Relaxed structures: TaC

The outermost plane of Ta on both faces of a (001) film of TaC was replaced by Ti, Zr or Nb. The film has 10 atoms in its cell. They relaxed, at the in-plane lattice that an earlier step gave it.

A (001) film of TaC, about 11 Å thick, relaxed in PBE (GPAW):
10
Lattice="3.1641 0 0 0 3.1641 0 0 0 21.9549" pbc="T T F"
C 0 0 6.43
Ta 1.582 1.582 6.626
Ta 0 0 8.743
C 1.582 1.582 8.736
C 0 0 10.977
Ta 1.582 1.582 10.977
Ta 0 0 13.212
C 1.582 1.582 13.219
Ta 1.582 1.582 15.329
C 0 0 15.525

A (001) film of TaC, about 11 Å thick, with Ti for the outermost Ta, relaxed in PBE (GPAW):
10
Lattice="3.1641 0 0 0 3.1641 0 0 0 22.0998" pbc="T T F"
C 0 0 6.607
Ti 1.582 1.582 6.714
Ta 0 0 8.802
C 1.582 1.582 8.797
C 0 0 11.05
Ta 1.582 1.582 11.05
Ta 0 0 13.298
C 1.582 1.582 13.303
Ti 1.582 1.582 15.386
C 0 0 15.493

A (001) film of TaC, about 11 Å thick, with Zr for the outermost Ta, relaxed in PBE (GPAW):
10
Lattice="3.1641 0 0 0 3.1641 0 0 0 22.0998" pbc="T T F"
C 0 0 6.527
Zr 1.582 1.582 6.575
Ta 0 0 8.815
C 1.582 1.582 8.802
C 0 0 11.05
Ta 1.582 1.582 11.05
Ta 0 0 13.285
C 1.582 1.582 13.297
Zr 1.582 1.582 15.524
C 0 0 15.573

A (001) film of TaC, about 11 Å thick, with Nb for the outermost Ta, relaxed in PBE (GPAW):
10
Lattice="3.1641 0 0 0 3.1641 0 0 0 22.0998" pbc="T T F"
C 0 0 6.523
Nb 1.582 1.582 6.701
Ta 0 0 8.806
C 1.582 1.582 8.814
C 0 0 11.05
Ta 1.582 1.582 11.05
Ta 0 0 13.294
C 1.582 1.582 13.286
Nb 1.582 1.582 15.399
C 0 0 15.577
